Computed properties of Au2N4TeSe (P-1)

This crystal was derived from AuN2Te (P-1) by replacing 50% of the Te by Se in an ordered pattern, then rearranging the Se and Te atoms into a pattern of space group P-1.

Method
VASP relaxed the cell in r2SCAN+D3(BJ), with PBE PAW potentials (N, Se, Te, Au), a 520 eV cutoff, Gaussian smearing of 0.02 eV. A copy was also relaxed with the hybrid HSE06+D3 (VASP).

Computing times, on virtual CPUs of a shared AMD EPYC server
Method | k-points | One run
r2SCAN+D3(BJ) (VASP) | 4×4×3 | 5.2 min on 6 CPUs
r2SCAN (VASP) | 4×4×3 | 12 min on 4 CPUs
HSE06+D3 (VASP) | 2×2×2 | 5.3 min on 16 CPUs
r2SCANh (VASP) | 2×2×2 | 4.3 min on 16 CPUs
One run is the wall time to compute the 16-atom cell from scratch, at fixed geometry with those k-points, plus any analysis of its bands, orbitals and charges, which differs between methods. Semilocal runs correct the energies, forces and stresses of HSE06+D3 (VASP) for a coarse k-mesh, and a single run's time leaves them out.

Spin-orbit coupling is left out of the properties listed below, though the crystal holds Te. HSE06+D3 (VASP): In tests on layered crystals, this functional mostly had a layer's own lattice within 1%, but put the layers 2 to 3% too far apart. The HSE06+D3 k-mesh is coarse, which can put its gap about 0.05 eV off.

Structure
data_Au2N4TeSe
_symmetry_space_group_name_H-M 'P-1'
_symmetry_Int_Tables_number 2
_cell_length_a 7.292
_cell_length_b 7.418
_cell_length_c 9.049
_cell_angle_alpha 109.54
_cell_angle_beta 95.19
_cell_angle_gamma 118.16
loop_
_atom_site_label
_atom_site_fract_x
_atom_site_fract_y
_atom_site_fract_z
N1 0.7073 0.0193 0.5846
N2 0.19 0.5188 0.6057
N3 0.3458 0.1175 0.3742
N4 0.1792 0.372 0.6205
Se1 0.2782 0.0787 0.8501
Te1 0.2352 0.4444 0.1872
Au1 0 0 0
Au2 0.5 0.5 0
Au3 0.5 0 0
Au4 0 0.5 0

Stability
At 0 K, the machine-learned potential PET-OMat-S+D3(BJ) finds a vibration that is very soft or unstable. In r2SCAN+D3(BJ) another ordering, of space group P-1, lies 5 meV/atom lower.

Properties
Band gap (eV): r2SCAN+D3(BJ) gives 1.24, HSE06+D3 gives 1.62
Formation energy (eV/atom): r2SCAN+D3(BJ) gives −0.014
Volume per atom (Å³): r2SCAN+D3(BJ) gives 24.26, HSE06+D3 gives 26.36

In r2SCAN+D3(BJ) the gap is indirect; the valence edge is mainly Te p, Se p and Au d; the conduction edge is mainly Au d, Te p and Se p.